Crystal record: BaYPd2Ga2 (P-3m1)

The starting structure is a calculated one from the Alexandria database (agm004752784).

The geometry is from r2SCAN (our DFT code, 500 eV cutoff) under symmetry constraints. Single-point runs followed with the hybrid HSE06 (our DFT code). Values from PBEsol (our DFT code) and the machine-learned potential PET-MAD-S 1.6 follow a separate relaxation.

Computing times, on virtual CPUs of a shared Intel Xeon server
Method | k-points | One run
r2SCAN (our DFT code) | 10×10×5 | 1.9 min on 1 CPU
r2SCAN (VASP) | 10×10×5 | not given
PBEsol (our DFT code) | 10×10×5 | 63 s on 1 CPU
SCAN+rVV10 (VASP) | 10×10×5 | not given
r2SCAN+SOC (our DFT code) | 10×10×5 | 2.3 min on 2 CPUs
HISS (our DFT code) | 10×10×5 | 1.9 min on 8 CPUs
HSE06 (our DFT code) | 10×10×5 | 91 s on 8 CPUs
PET-MAD-S 1.6 | n/a | under 1 s on 1 CPU
One run is the wall time to compute the 6-atom cell from scratch, at fixed geometry with those k-points, plus any analysis of its bands, orbitals and charges, which differs between methods.

HSE06 tends to make a metal's bands too wide and its moments too large, so a GGA is often nearer to measurement. The density of states is a broadened average over interpolated bands, and can be 20% or more from the value at the Fermi level itself.

The crystal is trigonal, P-3m1 (No. 164), with a = 4.504 Å, c = 8.039 Å. Its sites are Ga 2d (2/3, 1/3, 0.303); Y 1b (0, 0, 1/2); Pd 2d (1/3, 2/3, 0.309); Ba 1a (0, 0, 0).

At 0 K, PBEsol finds no imaginary vibration at the zone centre.

Property | r2SCAN | HSE06 | PBEsol | PET-MAD-S 1.6
Formation energy (eV/atom) | −0.800 | n/a | −0.756 | −0.823
Volume per atom (Å³) | 23.54 | n/a | 22.63 | 23.37
Bulk modulus (GPa) | n/a | n/a | 64 | 63
Density of states at E_F (states/eV per atom) | 0.74 | 0.62 | 0.71 | n/a
Highest phonon at Γ (cm⁻¹) | n/a | n/a | 193 | 187

It has no band gap in r2SCAN. It has none in HISS or HSE06 either.